Relaxed structures: Hf4S4SeTe3

In Hf4S4SeTe3, one Hf atom in 12 (next to 3 S and 3 Se) was replaced by Y, Nb or La. All runs used one cell of 36 atoms, in which the atoms and the lattice relaxed.

Y substituting for Hf (next to 3 S and 3 Se) in Hf4S4SeTe3 (P3m1), 1 in 12, relaxed in r2SCAN+D3(BJ):
{"group": "P31m", "cell": {"a": 6.541, "c": 24.893}, "sites": [["Hf", "1a", 0, 0, 0.0008], ["Hf", "1a", 0, 0, 0.2586], ["Hf", "1a", 0, 0, 0.4863], ["Hf", "2b", "1/3", "2/3", 0.0006], ["Hf", "2b", "1/3", "2/3", 0.2587], ["Hf", "2b", "1/3", "2/3", 0.487], ["Hf", "2b", "1/3", "2/3", 0.7436], ["S", "3c", 0, 0.3333, 0.2034], ["S", "3c", 0, 0.3339, 0.4346], ["S", "3c", 0, 0.3589, 0.687], ["S", "3c", 0, 0.6667, 0.3134], ["Se", "3c", 0, 0.6545, 0.8082], ["Te", "3c", 0, 0.3331, 0.9274], ["Te", "3c", 0, 0.6665, 0.075], ["Te", "3c", 0, 0.6675, 0.5627], ["Y", "1a", 0, 0, 0.7398]]}

Y substituting for Hf (next to 3 S and 3 Se) in Hf4S4SeTe3 (P3m1), 1 in 12, relaxed in rVV10:
{"group": "P31m", "cell": {"a": 6.608, "c": 24.926}, "sites": [["Hf", "1a", 0, 0, 0.5151], ["Hf", "1a", 0, 0, 0.7409], ["Hf", "1a", 0, 0, 0.9978], ["Hf", "2b", "1/3", "2/3", 0.2575], ["Hf", "2b", "1/3", "2/3", 0.5143], ["Hf", "2b", "1/3", "2/3", 0.7409], ["Hf", "2b", "1/3", "2/3", 0.998], ["S", "3c", 0, 0.3333, 0.6855], ["S", "3c", 0, 0.6422, 0.3147], ["S", "3c", 0, 0.666, 0.567], ["S", "3c", 0, 0.6667, 0.7969], ["Se", "3c", 0, 0.3449, 0.1917], ["Te", "3c", 0, 0.3323, 0.4371], ["Te", "3c", 0, 0.3336, 0.9223], ["Te", "3c", 0, 0.667, 0.0727], ["Y", "1a", 0, 0, 0.2613]]}

Nb substituting for Hf (next to 3 S and 3 Se) in Hf4S4SeTe3 (P3m1), 1 in 12, relaxed in r2SCAN+D3(BJ):
{"group": "P31m", "cell": {"a": 6.455, "c": 25.178}, "sites": [["Hf", "1a", 0, 0, 0.5139], ["Hf", "1a", 0, 0, 0.7413], ["Hf", "1a", 0, 0, 0.9968], ["Hf", "2b", "1/3", "2/3", 0.2593], ["Hf", "2b", "1/3", "2/3", 0.5141], ["Hf", "2b", "1/3", "2/3", 0.7413], ["Hf", "2b", "1/3", "2/3", 0.9968], ["Nb", "1a", 0, 0, 0.2572], ["S", "3c", 0, 0.3333, 0.686], ["S", "3c", 0, 0.6667, 0.7968], ["S", "3c", 0, 0.6668, 0.5663], ["S", "3c", 0, 0.6725, 0.3129], ["Se", "3c", 0, 0.3292, 0.1956], ["Te", "3c", 0, 0.3332, 0.923], ["Te", "3c", 0, 0.3335, 0.4383], ["Te", "3c", 0, 0.6666, 0.0704]]}

Nb substituting for Hf (next to 3 S and 3 Se) in Hf4S4SeTe3 (P3m1), 1 in 12, relaxed in rVV10:
{"group": "P31m", "cell": {"a": 6.521, "c": 25.174}, "sites": [["Hf", "1a", 0, 0, 0.0037], ["Hf", "1a", 0, 0, 0.2592], ["Hf", "1a", 0, 0, 0.4852], ["Hf", "2b", "1/3", "2/3", 0.0038], ["Hf", "2b", "1/3", "2/3", 0.2592], ["Hf", "2b", "1/3", "2/3", 0.485], ["Hf", "2b", "1/3", "2/3", 0.7399], ["Nb", "1a", 0, 0, 0.7424], ["S", "3c", 0, 0.3275, 0.6858], ["S", "3c", 0, 0.3332, 0.4323], ["S", "3c", 0, 0.3333, 0.2028], ["S", "3c", 0, 0.6667, 0.3152], ["Se", "3c", 0, 0.6706, 0.8052], ["Te", "3c", 0, 0.3335, 0.9286], ["Te", "3c", 0, 0.6665, 0.5624], ["Te", "3c", 0, 0.6668, 0.079]]}

La substituting for Hf (next to 3 S and 3 Se) in Hf4S4SeTe3 (P3m1), 1 in 12, relaxed in r2SCAN+D3(BJ):
{"group": "P31m", "cell": {"a": 6.578, "c": 24.84}, "sites": [["Hf", "1a", 0, 0, 0.5148], ["Hf", "1a", 0, 0, 0.7412], ["Hf", "1a", 0, 0, 0.9989], ["Hf", "2b", "1/3", "2/3", 0.251], ["Hf", "2b", "1/3", "2/3", 0.5124], ["Hf", "2b", "1/3", "2/3", 0.7412], ["Hf", "2b", "1/3", "2/3", 0.999], ["La", "1a", 0, 0, 0.2782], ["S", "3c", 0, 0.3333, 0.6867], ["S", "3c", 0, 0.5975, 0.3129], ["S", "3c", 0, 0.6646, 0.565], ["S", "3c", 0, 0.6666, 0.7961], ["Se", "3c", 0, 0.3293, 0.1913], ["Te", "3c", 0, 0.3305, 0.4376], ["Te", "3c", 0, 0.3335, 0.9249], ["Te", "3c", 0, 0.6668, 0.0721]]}

La substituting for Hf (next to 3 S and 3 Se) in Hf4S4SeTe3 (P3m1), 1 in 12, relaxed in rVV10:
{"group": "P31m", "cell": {"a": 6.65, "c": 24.82}, "sites": [["Hf", "1a", 0, 0, 0.5164], ["Hf", "1a", 0, 0, 0.7407], ["Hf", "1a", 0, 0, 0.9976], ["Hf", "2b", "1/3", "2/3", 0.2523], ["Hf", "2b", "1/3", "2/3", 0.5134], ["Hf", "2b", "1/3", "2/3", 0.7406], ["Hf", "2b", "1/3", "2/3", 0.9978], ["La", "1a", 0, 0, 0.2787], ["S", "3c", 0, 0.3334, 0.7964], ["S", "3c", 0, 0.3358, 0.5665], ["S", "3c", 0, 0.4003, 0.3147], ["S", "3c", 0, 0.6667, 0.6855], ["Se", "3c", 0, 0.6697, 0.1911], ["Te", "3c", 0, 0.3331, 0.0723], ["Te", "3c", 0, 0.6665, 0.9223], ["Te", "3c", 0, 0.6701, 0.4372]]}
